Orthorhombic Ag5CuInSn from first principles

Ag5CuInSn was built from Ag5CuSn2 (Pmm2; itself made from Ag3Sn by substitution) by making a 1 + 1 superlattice of Sn and In (100) planes (on the ordered crystal's own axes).

Method
VASP relaxed the cell in PBE, with PBE PAW potentials (Cu, Ag, In_d, Sn_d), a 500 eV cutoff, Gaussian smearing of 0.1 eV. A copy was also relaxed with the machine-learned potential PET-MAD-S 1.6.

Computing times, on virtual CPUs of a shared server
Method | k-points | One run
PBE (VASP) | 7×7×6 | not given
rSCAN (GPAW) | 7×7×6 | 5.2 min on 8 CPUs
PET-MAD-S 1.6 | n/a | under 1 s on 1 CPU
One run is the wall time to compute the 8-atom cell from scratch, at fixed geometry with those k-points, plus any analysis of its bands, orbitals and charges, which differs between methods.

The density of states is a broadened average over interpolated bands, and can be 20% or more from the value at the Fermi level itself.

Structure
The crystal is orthorhombic (Pmm2). Its primitive cell in POSCAR format:
Ag5CuInSn
1.0
0 0 -4.7324
0 -5.2028 0
-5.9949 0 0
Cu Ag In Sn
1 5 1 1
Direct
0 0.6746 0.5
0.5 0.3218 0
0 0.1598 0.7448
0.5 0.8333 0.7457
0 0.1598 0.2552
0.5 0.8333 0.2543
0 0.666 0
0.5 0.3512 0.5

Stability
At 0 K, PET-MAD-S 1.6 finds no imaginary vibration in a supercell of 64 atoms.

Properties
Formation energy (eV/atom): PBE gives −0.001, PET-MAD-S 1.6 gives 0.026
Volume per atom (Å³): PBE gives 18.45, PET-MAD-S 1.6 gives 17.85
Bulk modulus (GPa): PET-MAD-S 1.6 gives 82
Density of states within 0.4 eV of E_F (states/eV per atom): PBE gives 0.29

It has no band gap in PBE.